Relaxed structures: Cu3Al

Films of Cu3Al were cut with (001) or (100) faces. Each has the bulk's composition, and bare surfaces. Indices refer to the conventional cell of the ordered crystal (Pmmn). On the hexagonal axes of the simpler crystal in which Al and Cu aren't told apart, (001) is of the type {10-10} and (100) is of the type {0001}. The in-plane lattice was held at the bulk's, and all atoms relaxed.

The (001) surface of Cu3Al (Pmmn), 9.0 Å film, relaxed in PBE (Quantum ESPRESSO):
16
Lattice="4.2373 0 0 0 5.2075 0 0 0 20.5418" pbc="T T F"
Al 0 0 6.595
Cu 0 2.604 6.62
Cu 2.119 1.296 7.193
Cu 2.119 3.911 7.193
Cu 0 1.306 8.807
Cu 0 3.901 8.807
Cu 2.119 0 9.477
Al 2.119 2.604 9.497
Al 0 0 11.045
Cu 0 2.604 11.065
Cu 2.119 1.298 11.735
Cu 2.119 3.91 11.735
Cu 0 1.308 13.349
Cu 0 3.9 13.349
Cu 2.119 0 13.921
Al 2.119 2.604 13.946
